Relaxed structures: Hf2S3Se

In Hf2S3Se, every Hf atom was replaced by Ti or Zr. Each began in the structure of Hf2S3Se, and the atoms and the lattice relaxed within its symmetry.

Hf2S3Se (P-3m1), relaxed in PBE+D3(BJ) (VASP):
{"group": "P-3m1", "cell": {"a": 3.627, "c": 23.366}, "sites": [["Hf", "1a", 0, 0, 0], ["Hf", "1b", 0, 0, 0.5], ["Hf", "2c", 0, 0, 0.2557], ["S", "2d", "1/3", "2/3", 0.0617], ["S", "2d", "1/3", "2/3", 0.3163], ["S", "2d", "1/3", "2/3", 0.5617], ["Se", "2d", "1/3", "2/3", 0.8147]]}

Zr2S3Se (P-3m1), relaxed in PBE+D3(BJ) (VASP):
{"group": "P-3m1", "cell": {"a": 3.66, "c": 23.207}, "sites": [["S", "2d", "1/3", "2/3", 0.0625], ["S", "2d", "1/3", "2/3", 0.3169], ["S", "2d", "1/3", "2/3", 0.5624], ["Se", "2d", "1/3", "2/3", 0.8157], ["Zr", "1a", 0, 0, 0], ["Zr", "1b", 0, 0, 0.5], ["Zr", "2c", 0, 0, 0.2558]]}

Ti2S3Se (P-3m1), held on the lattice of Hf2S3Se, relaxed in PBE+D3(BJ) (VASP):
{"group": "P-3m1", "cell": {"a": 3.628, "c": 23.361}, "sites": [["S", "2d", "1/3", "2/3", 0.0568], ["S", "2d", "1/3", "2/3", 0.3111], ["S", "2d", "1/3", "2/3", 0.5568], ["Se", "2d", "1/3", "2/3", 0.8099], ["Ti", "1a", 0, 0, 0], ["Ti", "1b", 0, 0, 0.5], ["Ti", "2c", 0, 0, 0.2571]]}
